Relaxed structures: Pd4GeSi

Biaxial strain was applied to Pd4GeSi in the (0001) plane. Positive strain is tensile. The atoms and the rest of the lattice relaxed, so that the only stress is the imposed one.

Pd4GeSi (P-6), -0.5% biaxial strain in the (0001) plane, relaxed in PBEsol (VASP):
{"group": "P-6", "cell": {"a": 6.53, "c": 6.977}, "sites": [["Ge", "1f", "2/3", "1/3", 0.5], ["Ge", "2h", "1/3", "2/3", 0.2534], ["Pd", "3j", 0.0501, 0.7366, 0], ["Pd", "3k", 0.0512, 0.746, 0.5], ["Pd", "6l", 0.4037, 0.0677, 0.2446], ["Si", "1e", "2/3", "1/3", 0], ["Si", "2g", 0, 0, 0.246]]}

Pd4GeSi (P-6), -1% biaxial strain in the (0001) plane, relaxed in PBEsol (VASP):
{"group": "P-6", "cell": {"a": 6.498, "c": 7.038}, "sites": [["Ge", "1f", "2/3", "1/3", 0.5], ["Ge", "2h", "1/3", "2/3", 0.2536], ["Pd", "3j", 0.0508, 0.7373, 0], ["Pd", "3k", 0.052, 0.7468, 0.5], ["Pd", "6l", 0.4044, 0.0688, 0.2447], ["Si", "1e", "2/3", "1/3", 0], ["Si", "2g", 0, 0, 0.2461]]}

Pd4GeSi (P-6), -1.5% biaxial strain in the (0001) plane, relaxed in PBEsol (VASP):
{"group": "P-6", "cell": {"a": 6.465, "c": 7.098}, "sites": [["Ge", "1f", "2/3", "1/3", 0.5], ["Ge", "2h", "1/3", "2/3", 0.2537], ["Pd", "3j", 0.0515, 0.7379, 0], ["Pd", "3k", 0.0529, 0.7473, 0.5], ["Pd", "6l", 0.4049, 0.0699, 0.2448], ["Si", "1e", "2/3", "1/3", 0], ["Si", "2g", 0, 0, 0.2463]]}

Pd4GeSi (P-6), -1.5% biaxial strain in the (0001) plane, other dimensions held, relaxed in PBEsol (VASP):
{"group": "P-6", "cell": {"a": 6.465, "c": 6.918}, "sites": [["Ge", "1f", "2/3", "1/3", 0.5], ["Ge", "2h", "1/3", "2/3", 0.254], ["Pd", "3j", 0.0526, 0.735, 0], ["Pd", "3k", 0.0535, 0.7444, 0.5], ["Pd", "6l", 0.4031, 0.0686, 0.2447], ["Si", "1e", "2/3", "1/3", 0], ["Si", "2g", 0, 0, 0.2457]]}
